Trigonal GaB3As3Sb from first principles

GaB3As3Sb was modelled from GaAl3As3Sb (P3m1; itself made from AlAs by substitution) by replacing Al by B.

How was it computed?
The geometry is from r2SCAN (our DFT code, 500 eV cutoff) under symmetry constraints. Values from the hybrid HSE06 (our DFT code) and PBEsol (our DFT code) follow a separate relaxation.

Computing times, on virtual CPUs of a shared AMD EPYC server
Method | k-points | One run
r2SCAN (our DFT code) | 8×8×2 | 35 s on 1 CPU
r2SCAN (VASP) | 8×8×2 | not given
PBEsol (our DFT code) | 8×8×2 | 22 s on 1 CPU
SCAN (GPAW) | 8×8×2 | not given
B3PW91 (VASP) | 4×4×1 | not given
HSE06 (our DFT code) | 6×6×2 | 1.8 min on 1 CPU
One run is the wall time to compute the 8-atom cell from scratch, at fixed geometry with those k-points, plus any analysis of its bands, orbitals and charges, which differs between methods. Semilocal runs correct the energies, forces and stresses of HSE06 (our DFT code) for a coarse k-mesh, and a single run's time leaves them out.

Spin-orbit coupling is left out of the properties listed below, though the crystal holds Sb. The HSE06 k-mesh is coarse, which can put its gap about 0.1 eV off.

What does the calculation predict?
Property | r2SCAN | HSE06 | PBEsol
Band gap (eV) | 0.22 | 0.57 | 0.00
Formation energy (eV/atom) | 0.084 | 0.080 | 0.157
Volume per atom (Å³) | 16.93 | 16.82 | 16.70
Bulk modulus (GPa) | n/a | n/a | 104

The hybrid B3PW91 in the program VASP disagrees on the band gap, giving 1.10 eV.

What is known of its stability?
At 0 K, r2SCAN finds no imaginary vibration at the zone centre. In r2SCAN it is unstable against its elements.

Where are the atoms?
data_GaB3As3Sb
_symmetry_space_group_name_H-M 'P3m1'
_symmetry_Int_Tables_number 156
_cell_length_a 3.601
_cell_length_b 3.601
_cell_length_c 12.059
_cell_angle_alpha 90
_cell_angle_beta 90
_cell_angle_gamma 120
loop_
_atom_site_label
_atom_site_fract_x
_atom_site_fract_y
_atom_site_fract_z
B1 0.3333 0.6667 0.0122
B2 0.6667 0.3333 0.2408
B3 0.6667 0.3333 0.7553
Ga1 0.3333 0.6667 0.4988
As1 0.3333 0.6667 0.1851
As2 0.6667 0.3333 0.4132
As3 0.3333 0.6667 0.7008
Sb1 0.6667 0.3333 0.9458